Relaxed structures: ZnS

In ZnS, one S atom in 16 was replaced by As, Br or Sb. All runs used one cell of 32 atoms, in which the atoms and the lattice relaxed.

Sb substituting for S in ZnS (F-43m), 1 in 16, relaxed in PBEsol (VASP):
{"group": "I-43m", "cell": {"a": 10.803}, "sites": [["S", "6b", 0, 0, 0.5], ["S", "24g", 0.0001, 0.2536, 0.7464], ["Sb", "2a", 0, 0, 0], ["Zn", "8c", 0.135, 0.135, 0.135], ["Zn", "24g", 0.123, 0.123, 0.6258]]}
